Relaxed structures from a DFT study of interstitial Mg in GaAs (F-43m)

They can include metastable forms and reference structures, such as a clean host or a free molecule. Learned potentials proposed many of the starting structures, and made any amorphous part.

A periodic cell (As27Ga27Mg, charge +2), relaxed in r2SCAN:
55
Lattice="-8.502 0 8.502 0 8.502 8.502 -8.502 8.502 0" pbc="T T T"
Ga -0.083 0.051 0.058
Ga -2.77 2.743 0.07
Ga -5.673 5.663 0.094
Ga -2.78 0.051 2.76
Ga -0.091 2.743 2.752
Ga -5.678 2.839 2.838
Ga -2.864 5.653 2.844
Ga -5.686 8.473 2.846
As -4.264 4.239 4.251
As -7.089 7.06 4.252
As -9.931 9.898 4.278
Ga -0.116 5.661 5.65
Ga -5.684 0.099 5.659
Ga -2.856 2.833 5.661
Ga -5.677 5.648 5.662
Ga -11.248 5.661 5.668
Ga -8.494 8.472 5.659
Ga -2.865 8.473 5.661
Ga -5.679 11.228 5.658
As -7.092 4.239 7.074
As -9.913 7.097 7.101
As -4.264 7.061 7.072
As -12.746 9.924 7.1
As -7.109 9.893 7.092
As -9.94 12.728 7.089
Ga -5.685 2.832 8.484
Ga -8.498 5.651 8.477
Ga -2.857 5.652 8.48
Ga -11.339 8.503 8.504
Ga -5.673 8.472 8.473
Ga -8.511 11.327 8.493
As -9.932 4.276 9.913
As -12.742 7.099 9.932
As -7.12 7.099 9.89
As -15.57 9.898 9.913
As -9.931 9.927 9.908
As -4.296 9.901 9.913
As -12.753 12.728 9.896
As -7.109 12.73 9.925
As -9.932 15.543 9.912
Ga -5.691 5.66 11.223
Ga -8.524 8.505 11.314
Ga -11.349 11.326 11.325
Ga -8.502 14.159 11.342
As -9.948 7.1 12.719
As -12.749 9.894 12.729
As -7.121 9.929 12.722
As -15.656 12.685 12.688
As -9.921 12.729 12.731
As -12.723 15.621 12.701
Ga -8.506 11.34 14.163
Mg -14.184 14.155 14.162
As -9.932 9.902 15.545
As -12.706 12.684 15.639
As -15.645 15.621 15.623

A periodic cell (As27Ga27Mg), relaxed in r2SCAN:
55
Lattice="-8.502 0 8.502 0 8.502 8.502 -8.502 8.502 0" pbc="T T T"
Ga -5.675 2.861 2.827
Ga -8.527 5.714 2.86
As -4.262 4.293 4.243
As -9.946 9.934 4.246
As -7.094 7.134 4.266
Ga -8.503 2.841 5.669
Ga -2.85 2.86 5.656
Ga -5.685 5.701 5.67
Ga -8.547 8.522 5.659
Ga -11.206 5.723 5.798
Ga -5.802 10.952 5.931
As -9.967 12.838 7.045
As -7.083 4.26 7.084
As -9.873 7.133 7.13
As -4.283 7.131 7.086
As -12.756 9.935 7.069
As -7.373 9.802 7.338
Ga -8.506 0.014 8.498
Ga -11.332 2.843 8.503
Ga -5.668 2.845 8.511
Ga -14.138 5.717 8.484
Ga -8.497 5.652 8.509
Ga -2.887 5.701 8.519
Ga -11.337 8.527 8.467
Ga -5.691 8.509 8.526
Ga -8.516 11.547 8.49
As -9.66 9.808 9.652
As -9.918 4.26 9.926
As -12.731 7.134 9.916
As -7.097 7.084 9.912
As -15.591 9.926 9.919
As -4.27 9.934 9.918
As -7.062 12.839 9.942
As -9.932 15.604 9.912
As -12.704 12.692 9.963
Ga -11.105 10.969 11.175
Ga -11.33 5.698 11.326
Ga -5.761 5.678 11.257
Ga -14.16 8.535 11.344
Ga -8.474 8.503 11.325
Ga -2.854 8.5 11.33
Ga -16.996 11.347 11.345
As -9.911 7.121 12.732
As -7.08 9.933 12.739
As -9.945 12.72 12.728
As -12.741 9.969 12.759
Mg -12.731 12.579 12.782
As -15.541 12.678 12.82
As -12.747 15.544 12.763
Ga -8.481 5.691 14.13
Ga -11.342 8.517 14.162
Ga -5.67 8.502 14.159
As -9.92 9.926 15.586
As -12.77 12.727 15.564
As -15.589 15.602 15.579

A periodic cell (As27Ga27Mg, atomic moments summing to 1.1 μB), relaxed in r2SCAN:
55
Lattice="-8.502 0 8.502 0 8.502 8.502 -8.502 8.502 0" pbc="T T T"
Ga -2.829 2.82 0.009
Ga -5.666 5.671 0.011
Ga -8.49 8.502 0.015
Ga -5.673 2.854 2.83
Ga -8.496 5.668 2.834
Ga -11.331 8.499 2.832
Ga -8.502 11.329 2.837
As -4.258 4.28 4.245
As -7.097 7.11 4.251
As -9.938 9.935 4.251
Ga -8.529 8.504 5.644
Ga -2.841 2.862 5.663
Ga -5.676 5.695 5.664
Ga -14.173 8.501 5.679
Ga -11.241 5.711 5.766
Ga -5.793 11.143 5.819
As -7.079 4.252 7.075
As -9.886 7.114 7.118
As -4.256 7.103 7.088
As -12.753 9.936 7.071
As -9.932 12.783 7.076
As -7.213 9.845 7.2
Ga -8.507 5.623 8.498
Ga -2.821 5.693 8.511
Ga -11.358 8.507 8.48
Ga -5.651 8.503 8.517
Ga -14.173 11.328 8.501
Ga -8.507 11.404 8.5
As -9.804 9.847 9.8
As -9.927 4.252 9.929
As -12.749 7.112 9.913
As -7.127 7.109 9.881
As -15.587 9.929 9.922
As -4.257 9.924 9.93
As -12.733 12.736 9.916
As -7.083 12.778 9.922
As -9.91 15.601 9.927
Ga -5.763 5.728 11.245
Ga -11.203 11.146 11.202
Ga -11.336 5.695 11.333
Ga -14.17 8.514 11.338
Ga -8.486 8.503 11.358
As -9.919 12.731 12.73
As -9.913 7.102 12.754
As -12.746 9.944 12.761
As -7.074 9.925 12.751
As -15.588 12.732 12.784
Mg -12.752 12.672 12.759
As -12.755 15.575 12.756
Ga -11.319 8.512 14.188
Ga -8.498 11.322 14.173
Ga -16.995 14.192 14.189
As -9.905 9.92 15.603
As -12.771 12.735 15.594
As -15.579 15.6 15.601

A periodic cell (As27Ga27Mg, charge -2), relaxed in r2SCAN:
55
Lattice="-8.502 0 8.502 0 8.502 8.502 -8.502 8.502 0" pbc="T T T"
Ga -2.855 2.845 0.017
Ga -8.497 8.532 0.036
Ga -5.693 2.917 2.835
Ga -2.872 0.012 2.877
Ga -8.555 5.72 2.915
Ga -5.67 8.542 2.876
Ga -8.503 11.355 2.876
As -4.277 4.36 4.255
As -7.141 7.18 4.301
As -9.971 9.97 4.278
Ga -2.854 2.925 5.678
Ga -5.713 5.745 5.698
Ga -14.147 8.513 5.662
Ga -8.571 8.544 5.71
Ga -2.855 8.534 5.69
Ga -11.228 5.615 5.785
Ga -5.881 10.877 5.927
As -9.997 12.943 7.041
As -7.095 4.257 7.09
As -9.928 7.082 7.103
As -4.317 7.175 7.122
As -12.753 9.97 7.066
As -7.449 9.831 7.431
Ga -8.518 5.645 8.516
Ga -14.105 5.742 8.489
Ga -11.319 8.55 8.466
Ga -14.163 11.349 8.528
Ga -8.527 11.692 8.512
Ga -2.908 5.746 8.563
Ga -5.726 8.536 8.568
As -9.575 9.81 9.577
As -9.942 4.263 9.946
As -7.103 7.056 9.937
As -12.726 7.201 9.912
As -15.596 9.955 9.943
As -9.948 15.649 9.949
As -4.291 9.955 9.951
As -12.691 12.667 9.966
As -7.058 12.942 9.967
Ga -11.143 10.806 11.122
Ga -5.764 5.631 11.27
Ga -11.333 5.753 11.329
Ga -8.461 8.534 11.323
As -9.913 7.184 12.729
As -7.071 9.954 12.746
As -9.974 12.65 12.682
As -12.775 9.963 12.793
Mg -12.74 12.536 12.762
As -12.76 15.511 12.771
As -15.567 12.677 12.854
Ga -8.473 5.752 14.137
Ga -8.517 11.34 14.173
As -9.927 9.935 15.612
As -12.827 12.685 15.567
As -15.581 15.656 15.594

A periodic cell (As27Ga27Mg, charge -1, atomic moments summing to 0.6 μB), relaxed in r2SCAN:
55
Lattice="-8.502 0 8.502 0 8.502 8.502 -8.502 8.502 0" pbc="T T T"
Ga -2.834 2.836 0.001
Ga -5.68 2.871 2.822
Ga -8.525 5.704 2.873
As -4.264 4.308 4.239
As -9.951 9.943 4.247
As -7.104 7.151 4.268
Ga -2.847 2.875 5.658
Ga -5.69 5.713 5.671
Ga -8.554 8.52 5.667
Ga -11.219 5.677 5.784
Ga -5.819 10.927 5.925
As -9.971 12.86 7.042
As -7.082 4.255 7.079
As -9.891 7.106 7.111
As -4.287 7.143 7.089
As -12.754 9.945 7.063
As -7.39 9.801 7.356
Ga -8.501 5.643 8.506
Ga -14.122 5.709 8.486
Ga -2.882 5.715 8.526
Ga -16.995 8.515 8.512
Ga -11.327 8.525 8.457
Ga -5.696 8.511 8.535
Ga -14.162 11.345 8.514
Ga -8.514 11.572 8.493
As -9.644 9.808 9.635
As -9.922 4.254 9.928
As -7.095 7.07 9.914
As -12.727 7.153 9.908
As -15.586 9.934 9.923
As -4.271 9.935 9.924
As -7.06 12.863 9.941
As -9.928 15.615 9.921
As -12.697 12.689 9.954
Ga -11.117 10.942 11.156
Ga -11.327 5.712 11.321
Ga -5.759 5.659 11.258
Ga -8.465 8.507 11.319
Ga -2.853 8.496 11.341
Ga -14.151 8.539 11.354
Ga -16.991 11.344 11.352
As -9.907 7.135 12.727
As -7.075 9.934 12.739
As -9.95 12.699 12.71
As -12.737 9.973 12.763
Mg -12.737 12.571 12.778
As -15.549 12.674 12.829
As -12.752 15.532 12.76
Ga -8.474 5.704 14.136
Ga -11.337 8.522 14.167
Ga -8.505 11.337 14.167
Ga -14.162 17 14.161
As -9.914 9.925 15.594
As -12.785 12.709 15.563
As -15.581 15.614 15.584

A periodic cell (As27Ga27Mg, charge +1, atomic moments summing to 0.5 μB), relaxed in r2SCAN:
55
Lattice="-8.502 0 8.502 0 8.502 8.502 -8.502 8.502 0" pbc="T T T"
Ga -2.821 2.822 0.01
Ga -8.5 8.504 0.002
Ga -5.67 2.849 2.834
Ga -8.507 5.689 2.825
Ga -8.504 11.326 2.83
As -4.256 4.267 4.249
As -9.933 9.925 4.25
As -7.09 7.095 4.254
Ga -8.518 8.509 5.639
Ga -5.68 0.004 5.678
Ga -8.495 2.822 5.681
Ga -2.843 2.847 5.661
Ga -5.671 5.682 5.666
Ga 0 5.676 5.676
Ga -2.822 8.504 5.681
Ga -11.218 5.762 5.789
Ga -5.779 11.156 5.821
As -7.08 4.256 7.082
As -9.861 7.144 7.145
As -4.258 7.094 7.085
As -12.753 9.926 7.076
As -9.933 12.768 7.075
As -7.203 9.849 7.189
Ga -5.678 2.824 8.499
Ga -8.501 5.627 8.507
Ga -14.178 5.688 8.503
Ga -2.832 5.681 8.501
Ga -11.365 8.511 8.492
Ga -5.649 8.502 8.51
Ga -8.51 11.392 8.498
As -9.813 9.849 9.81
As -9.923 4.255 9.929
As -12.748 7.095 9.921
As -7.127 7.12 9.88
As -15.59 9.919 9.918
As -4.261 9.925 9.924
As -12.739 12.735 9.924
As -7.084 12.768 9.923
As -9.921 15.594 9.914
Ga -5.765 5.741 11.241
Ga -11.195 11.161 11.215
Ga -11.337 5.681 11.339
Ga -14.178 8.51 11.33
Ga -2.83 8.505 11.324
Ga -8.493 8.5 11.361
As -7.079 9.925 12.748
As -9.916 7.091 12.752
As -12.747 9.938 12.758
As -15.579 12.731 12.774
Mg -12.745 12.686 12.764
As -9.922 12.743 12.751
As -12.75 15.581 12.76
As -9.913 9.919 15.595
As -12.753 12.745 15.589
As -15.59 15.591 15.589

A periodic cell (As27Ga27Mg, charge +2), relaxed in r2SCAN:
55
Lattice="-8.502 0 8.502 0 8.502 8.502 -8.502 8.502 0" pbc="T T T"
Ga -2.83 0.059 2.827
Ga -5.653 2.881 2.822
Ga -8.503 5.719 2.852
As -4.266 4.296 4.265
As -7.088 7.129 4.265
As -9.919 9.953 4.267
Ga -2.835 2.881 5.635
Ga -8.529 2.882 5.698
Ga -11.332 5.687 5.701
Ga -5.678 5.717 5.676
Ga -8.503 8.54 5.677
Ga -14.063 8.664 5.794
Ga -8.61 14.109 5.778
As -7.087 4.296 7.087
As -9.918 7.125 7.094
As -4.26 7.125 7.091
As -7.089 9.952 7.093
As -9.97 12.747 7.145
As -12.694 10.024 7.163
Ga -8.528 0.061 8.524
Ga -11.339 2.865 8.515
Ga -5.72 2.881 8.518
Ga -14.153 5.684 8.521
Ga -8.528 5.681 8.502
Ga -2.841 5.75 8.513
Ga -11.345 8.489 8.513
Ga -5.652 8.56 8.505
Ga -8.459 11.384 8.507
As -9.93 4.282 9.925
As -12.763 7.124 9.938
As -7.096 7.125 9.916
As -15.588 9.952 9.938
As -9.991 10.026 9.86
As -4.251 9.959 9.927
As -12.71 12.745 9.883
As -7.092 12.802 9.939
As -9.919 15.625 9.937
Ga -8.625 8.66 11.227
Ga -14.074 14.11 11.243
Ga -8.528 2.862 11.326
Ga -11.352 5.681 11.326
Ga -14.178 8.54 11.354
Ga -11.346 11.383 11.392
As -9.936 7.125 12.757
Mg -7.087 7.135 12.767
As -12.76 9.954 12.764
As -7.09 9.972 12.763
As -15.589 12.777 12.765
As -9.918 12.8 12.763
As -12.746 15.628 12.77
Ga -11.348 8.559 14.2
Ga -14.15 11.364 14.204
As -9.927 9.96 15.602
As -12.747 12.784 15.607
As -15.589 15.627 15.613

A periodic cell (As27Ga27Mg, charge +1, atomic moments summing to 0.5 μB), relaxed in r2SCAN:
55
Lattice="-8.502 0 8.502 0 8.502 8.502 -8.502 8.502 0" pbc="T T T"
Ga -5.661 5.677 0.041
Ga -2.829 2.828 0.06
Ga -8.526 8.506 0.066
Ga -5.669 2.855 2.881
Ga -8.493 5.681 2.874
Ga -2.821 5.693 2.889
Ga -11.344 8.508 2.899
Ga -5.641 8.511 2.893
Ga -8.547 11.292 3.079
As -4.247 4.263 4.294
As -7.08 7.095 4.295
As -9.962 9.884 4.354
Ga -8.527 2.832 5.72
Ga -5.649 5.692 5.708
Ga -8.462 8.518 5.72
Ga -2.831 8.506 5.721
Ga -11.34 11.369 5.718
Ga -5.679 11.358 5.691
Ga -8.477 14.157 5.684
As -7.083 4.263 7.142
As -9.975 7.139 7.07
As -4.241 7.094 7.128
As -12.74 9.876 7.082
As -7.077 9.955 7.121
As -9.876 12.748 7.101
Ga -8.626 5.744 8.447
Ga -5.646 8.548 8.507
Ga -14.132 11.214 8.461
Ga -8.486 11.352 8.55
Ga -11.278 14.182 8.483
Ga -11.347 8.515 8.575
As -7.148 7.163 9.901
As -12.676 12.69 9.866
As -9.892 4.242 9.995
As -12.75 7.086 9.966
As -15.604 9.933 10.006
As -9.909 9.93 9.958
As -4.251 9.933 9.986
As -7.078 12.768 9.967
As -9.93 15.589 9.986
Mg -6.887 4.476 10.186
Ga -4.934 6.38 10.778
Ga -8.537 8.524 11.417
Ga -11.323 11.314 11.405
As -9.916 7.093 12.819
As -12.744 9.927 12.816
As -7.093 9.941 12.802
As -15.527 12.812 12.775
As -9.917 12.765 12.793
As -12.73 15.651 12.915
Ga -5.749 8.503 14.241
Ga -11.351 14.126 14.214
As -9.922 9.922 15.645
As -12.749 12.743 15.648
As -15.614 15.587 15.662

A periodic cell (As64Ga64Mg, charge +2), relaxed in r2SCAN:
129
Lattice="-11.336 0 11.336 0 11.336 11.336 -11.336 11.336 0" pbc="T T T"
Ga -2.833 2.834 0.007
Ga -0.081 0.083 0.08
Ga -5.589 5.59 0.078
Ga -8.502 8.505 0.113
Ga -2.834 0.008 2.834
Ga -5.661 2.834 2.835
Ga -0.007 2.834 2.833
Ga -2.833 5.662 2.834
Ga -8.495 5.669 2.857
Ga -11.337 8.51 2.858
Ga -5.665 8.5 2.856
Ga -8.506 11.341 2.857
As -4.249 4.251 4.25
As -7.084 7.088 4.261
As -9.916 9.92 4.262
As -12.753 12.754 4.251
Ga -5.588 0.082 5.587
Ga -0.079 5.59 5.587
Ga -2.835 2.833 5.661
Ga -8.498 2.861 5.665
Ga -11.332 5.674 5.672
Ga -5.666 5.668 5.667
Ga -14.145 8.509 5.665
Ga -8.501 8.504 5.678
Ga -2.857 8.5 5.664
Ga -11.337 11.338 5.667
Ga -5.672 11.335 5.671
Ga -8.507 14.149 5.665
As -7.087 4.263 7.086
As -9.918 7.087 7.084
As -4.26 7.089 7.085
As -12.742 9.919 7.087
As -7.084 9.922 7.084
As -9.917 12.744 7.086
As -15.576 12.766 7.103
As -12.765 15.576 7.1
Ga -8.503 0.116 8.501
Ga -11.338 2.86 8.505
Ga -5.666 2.86 8.497
Ga -14.147 5.669 8.507
Ga -8.502 5.68 8.501
Ga -2.857 5.668 8.495
Ga -16.891 8.505 8.501
Ga -11.326 8.503 8.503
Ga -5.678 8.504 8.5
Ga -0.114 8.505 8.501
Ga -14.146 11.341 8.497
Ga -8.502 11.328 8.502
Ga -2.858 11.341 8.505
Ga -11.338 14.149 8.496
Ga -5.666 14.149 8.507
Ga -8.502 16.894 8.501
As -9.917 4.263 9.916
As -12.743 7.088 9.918
As -7.085 7.087 9.917
As -15.56 9.941 9.936
As -9.919 9.921 9.919
As -4.261 9.919 9.914
As -7.086 12.744 9.917
As -18.403 12.783 9.936
As -12.753 12.756 9.927
As -15.586 15.589 9.927
As -9.936 15.561 9.935
As -12.783 18.407 9.935
Ga -8.506 2.86 11.337
Ga -11.338 5.668 11.336
Ga -5.673 5.674 11.331
Ga -14.148 8.5 11.338
Ga -8.503 8.504 11.325
Ga -2.858 8.51 11.337
Ga -16.999 11.345 11.341
Ga -11.332 11.335 11.332
Ga -5.666 11.338 11.336
Ga -8.496 14.15 11.337
Ga -14.168 14.175 11.338
Ga -11.338 17.006 11.337
As -9.919 7.089 12.741
As -7.088 9.92 12.74
As -12.75 15.595 12.749
As -12.753 4.251 12.753
As -15.575 7.103 12.764
As -18.403 9.94 12.779
As -12.754 9.93 12.753
As -21.237 12.767 12.764
As -15.587 12.759 12.752
As -9.927 12.757 12.752
As -4.251 12.754 12.752
As -18.413 15.589 12.753
As -7.1 15.576 12.765
As -15.587 18.414 12.752
As -9.936 18.407 12.782
As -12.765 21.24 12.765
Ga -8.508 5.669 14.145
Ga -11.339 8.5 14.146
Ga -5.666 8.51 14.144
Ga -8.498 11.341 14.145
Ga -14.17 11.343 14.168
Ga -17.002 14.175 14.17
Ga -11.338 14.176 14.167
Ga -14.169 17.005 14.169
As -12.764 7.104 15.574
As -15.586 9.93 15.584
As -9.937 9.94 15.559
As -18.412 12.756 15.585
As -12.753 12.759 15.585
As -7.103 12.766 15.575
As -21.239 15.576 15.573
As -15.589 15.594 15.587
As -9.927 15.59 15.585
As -18.403 18.406 15.556
As -12.752 18.414 15.586
As -15.575 21.238 15.574
Ga -8.502 8.505 16.889
Ga -11.342 11.345 16.997
Ga -14.172 14.176 17
Ga -17.002 17.004 17
As -12.78 9.94 18.402
As -15.587 12.757 18.411
As -9.937 12.783 18.401
As -18.403 15.561 18.402
As -12.754 15.59 18.412
As -21.305 18.376 18.369
As -15.558 18.406 18.402
As -18.372 21.309 18.37
Mg -19.838 19.841 19.837
As -12.764 12.767 21.236
As -15.574 15.576 21.238
As -18.371 18.376 21.304
As -21.305 21.31 21.304

A periodic cell (As27Ga27Mg, charge +1, net moment 1 μB), relaxed in HSE06:
55
Lattice="-8.502 0 8.502 0 8.502 8.502 -8.502 8.502 0" pbc="T T T"
Ga -2.821 2.824 0.003
Ga -8.502 8.5 0.003
Ga -5.669 2.846 2.835
Ga -8.51 5.685 2.828
Ga -2.837 5.676 2.839
Ga -8.498 11.328 2.831
As -4.256 4.264 4.248
As -7.082 7.092 4.249
As -9.934 9.931 4.246
Ga -8.516 8.507 5.63
Ga -8.503 2.824 5.68
Ga -2.844 2.848 5.662
Ga -5.668 5.677 5.665
Ga -11.215 5.767 5.793
Ga -5.786 11.15 5.822
As -7.077 4.249 7.079
As -4.254 7.092 7.081
As -12.76 9.929 7.075
As -9.933 12.774 7.072
As -9.851 7.154 7.154
As -7.212 9.838 7.2
Ga -8.501 5.619 8.506
Ga -14.175 5.686 8.498
Ga -2.834 5.679 8.503
Ga -11.374 8.508 8.494
Ga -5.638 8.503 8.509
Ga -14.177 11.329 8.506
Ga -8.508 11.398 8.499
As -9.803 9.838 9.801
As -9.925 4.249 9.932
As -12.754 7.092 9.927
As -7.14 7.135 9.867
As -15.591 9.92 9.916
As -4.252 9.93 9.926
As -12.738 12.739 9.935
As -7.079 12.775 9.927
As -9.924 15.592 9.917
Ga -5.774 5.751 11.233
Ga -11.194 11.154 11.21
Ga -14.176 8.517 11.332
Ga -2.831 8.503 11.327
Ga -8.494 8.501 11.372
As -9.921 7.088 12.756
As -12.746 9.948 12.76
As -7.078 9.929 12.757
As -15.57 12.733 12.774
Mg -12.746 12.69 12.764
As -9.932 12.743 12.752
As -12.748 15.571 12.757
Ga -8.498 5.676 14.175
Ga -11.326 8.507 14.18
Ga -5.676 8.501 14.176
As -9.913 9.916 15.594
As -12.752 12.744 15.579
As -15.59 15.593 15.587

A periodic cell (As27Ga27Mg, charge +1, net moment 1 μB), relaxed in HSE06:
55
Lattice="-8.502 0 8.502 0 8.502 8.502 -8.502 8.502 0" pbc="T T T"
Ga -0.084 0.022 0.077
Ga -2.774 2.742 0.066
Ga -5.681 5.659 0.081
Ga -2.755 0.021 2.759
Ga -0.073 2.748 2.765
Ga -2.857 5.654 2.836
Ga -5.691 8.49 2.832
As -4.268 4.24 4.246
As -7.097 7.074 4.243
As -9.931 9.909 4.253
Ga -2.856 2.824 5.654
Ga -11.261 5.662 5.657
Ga -5.683 5.659 5.658
Ga -0.096 5.667 5.657
Ga -8.507 8.49 5.65
Ga -2.852 8.491 5.671
Ga -5.68 11.239 5.661
As -7.096 4.24 7.072
As -9.917 7.093 7.088
As -4.266 7.074 7.074
As -12.766 9.91 7.075
As -7.109 9.897 7.09
As -9.949 12.734 7.085
Ga -5.686 2.824 8.482
Ga -8.505 5.655 8.482
Ga -2.852 5.666 8.489
Ga -11.35 8.502 8.492
Ga -5.669 8.49 8.49
Ga -8.517 11.333 8.495
As -9.928 4.265 9.913
As -12.753 7.092 9.926
As -7.113 7.094 9.893
As -15.59 9.908 9.908
As -9.934 9.917 9.908
As -4.269 9.9 9.923
As -12.761 12.735 9.893
As -7.105 12.73 9.93
As -9.929 15.563 9.912
Ga -5.686 5.668 11.246
Ga -8.52 8.503 11.323
Ga -11.349 11.333 11.323
Ga -5.675 11.32 11.337
Ga -8.511 14.164 11.331
As -9.949 7.094 12.731
As -12.753 9.898 12.732
As -7.102 9.911 12.741
As -15.655 12.699 12.689
As -9.914 12.731 12.735
As -12.718 15.628 12.689
Ga -5.686 8.52 14.157
Ga -8.508 11.322 14.165
Mg -14.18 14.161 14.164
As -9.923 9.903 15.573
As -12.704 12.693 15.64
As -15.652 15.626 15.63

A periodic cell (As27Ga27Mg, charge -1, net moment 1 μB), relaxed in HSE06:
55
Lattice="-8.502 0 8.502 0 8.502 8.502 -8.502 8.502 0" pbc="T T T"
Ga -5.68 2.872 2.823
Ga -8.522 5.697 2.879
As -4.265 4.309 4.239
As -9.952 9.945 4.245
As -7.097 7.149 4.264
Ga -2.849 2.878 5.656
Ga -5.69 5.712 5.671
Ga -8.549 8.52 5.662
Ga -11.215 5.664 5.789
Ga -5.819 10.921 5.921
As -9.967 12.863 7.043
As -7.079 4.246 7.074
As -9.887 7.11 7.114
As -4.281 7.14 7.084
As -12.758 9.945 7.061
As -7.387 9.802 7.355
Ga -8.504 5.631 8.501
Ga -14.12 5.703 8.485
Ga -2.882 5.715 8.533
Ga -16.996 8.51 8.514
Ga -11.333 8.524 8.46
Ga -5.687 8.514 8.533
Ga -14.158 11.35 8.518
Ga -8.508 11.571 8.498
As -9.648 9.809 9.638
As -9.926 4.246 9.931
As -7.107 7.079 9.902
As -12.732 7.151 9.913
As -15.586 9.939 9.921
As -4.263 9.941 9.923
As -7.055 12.87 9.946
As -9.928 15.614 9.931
As -12.697 12.693 9.964
Ga -11.121 10.937 11.157
Ga -11.329 5.711 11.32
Ga -5.765 5.664 11.255
Ga -8.468 8.511 11.326
Ga -2.86 8.493 11.345
Ga -14.152 8.543 11.353
Ga -16.987 11.348 11.356
As -9.913 7.134 12.732
As -7.076 9.94 12.747
As -9.959 12.702 12.701
As -12.741 9.974 12.759
Mg -12.738 12.564 12.779
As -15.54 12.676 12.829
As -12.746 15.514 12.762
Ga -8.468 5.707 14.132
Ga -11.339 8.532 14.166
Ga -8.516 11.344 14.16
Ga -14.158 16.994 14.152
As -9.91 9.927 15.595
As -12.793 12.71 15.557
As -15.576 15.615 15.585
Ga -11.34 11.343 16.994

A periodic cell (As27Ga27Mg, charge +1, net moment 1 μB), relaxed in DD-RSH-CAM:
55
Lattice="-8.502 0 8.502 0 8.502 8.502 -8.502 8.502 0" pbc="T T T"
Ga -2.823 2.825 0.001
Ga -8.502 8.499 0.003
Ga -5.668 2.847 2.836
Ga -8.511 5.683 2.83
Ga -2.837 5.676 2.839
Ga -8.496 11.33 2.834
As -4.256 4.264 4.248
As -7.082 7.091 4.248
As -9.936 9.933 4.243
Ga -8.517 8.508 5.624
Ga -8.505 2.826 5.678
Ga -2.845 2.848 5.661
Ga -5.668 5.676 5.664
Ga -11.215 5.769 5.794
Ga -5.787 11.153 5.822
As -7.075 4.247 7.077
As -4.253 7.091 7.08
As -12.763 9.931 7.073
As -9.935 12.776 7.07
As -9.846 7.156 7.159
As -7.21 9.834 7.2
Ga -8.501 5.613 8.507
Ga -14.174 5.684 8.497
Ga -2.836 5.678 8.504
Ga -11.38 8.508 8.493
Ga -5.632 8.502 8.511
Ga -14.174 11.331 8.508
Ga -8.509 11.403 8.498
As -9.803 9.834 9.803
As -9.927 4.247 9.934
As -12.755 7.091 9.928
As -7.145 7.139 9.863
As -15.591 9.921 9.917
As -4.25 9.932 9.927
As -12.736 12.74 9.94
As -7.077 12.777 9.929
As -9.925 15.591 9.917
Ga -5.776 5.753 11.231
Ga -11.195 11.157 11.208
Ga -14.175 8.516 11.333
Ga -2.834 8.5 11.329
Ga -8.493 8.5 11.378
As -9.938 12.743 12.75
As -9.921 7.088 12.757
As -12.745 9.95 12.761
As -7.076 9.931 12.759
As -15.565 12.733 12.776
Mg -12.747 12.692 12.764
As -12.748 15.566 12.757
Ga -11.327 8.506 14.18
Ga -5.675 8.498 14.174
Ga -16.999 14.176 14.173
As -9.913 9.917 15.594
As -12.754 12.744 15.574
As -15.589 15.592 15.587

A periodic cell (As27Ga27Mg, charge +1, net moment 1 μB), relaxed in DD-RSH-CAM:
55
Lattice="-8.502 0 8.502 0 8.502 8.502 -8.502 8.502 0" pbc="T T T"
Ga -0.086 0.025 0.076
Ga -2.771 2.74 0.069
Ga -5.679 5.658 0.083
Ga -2.755 0.024 2.757
Ga -0.076 2.746 2.762
Ga -2.859 5.654 2.837
Ga -5.69 8.489 2.833
As -4.269 4.24 4.246
As -7.097 7.073 4.243
As -9.931 9.909 4.257
Ga -2.856 2.825 5.656
Ga -11.258 5.66 5.659
Ga -5.683 5.658 5.658
Ga -0.098 5.667 5.655
Ga -8.506 8.488 5.651
Ga -2.853 8.49 5.67
Ga -5.679 11.237 5.662
As -7.096 4.24 7.071
As -9.916 7.095 7.089
As -4.266 7.073 7.074
As -12.766 9.91 7.076
As -7.11 9.897 7.091
As -9.947 12.734 7.085
Ga -5.685 2.825 8.481
Ga -8.504 5.655 8.48
Ga -2.852 5.664 8.489
Ga -11.349 8.502 8.493
Ga -5.669 8.489 8.488
Ga -8.518 11.332 8.496
As -9.928 4.271 9.913
As -12.752 7.094 9.927
As -7.114 7.096 9.892
As -15.586 9.908 9.907
As -9.934 9.918 9.908
As -4.274 9.9 9.924
As -12.76 12.735 9.894
As -7.106 12.73 9.93
As -9.929 15.561 9.912
Ga -5.688 5.668 11.244
Ga -8.52 8.503 11.323
Ga -11.348 11.333 11.322
Ga -5.677 11.321 11.338
Ga -8.51 14.161 11.332
As -9.95 7.096 12.73
As -12.753 9.898 12.732
As -7.104 9.912 12.739
As -15.653 12.699 12.691
As -9.915 12.731 12.733
As -12.719 15.625 12.692
Ga -5.687 8.524 14.156
Ga -8.507 11.323 14.163
Mg -14.179 14.159 14.165
As -9.922 9.904 15.567
As -12.705 12.693 15.639
As -15.649 15.623 15.629
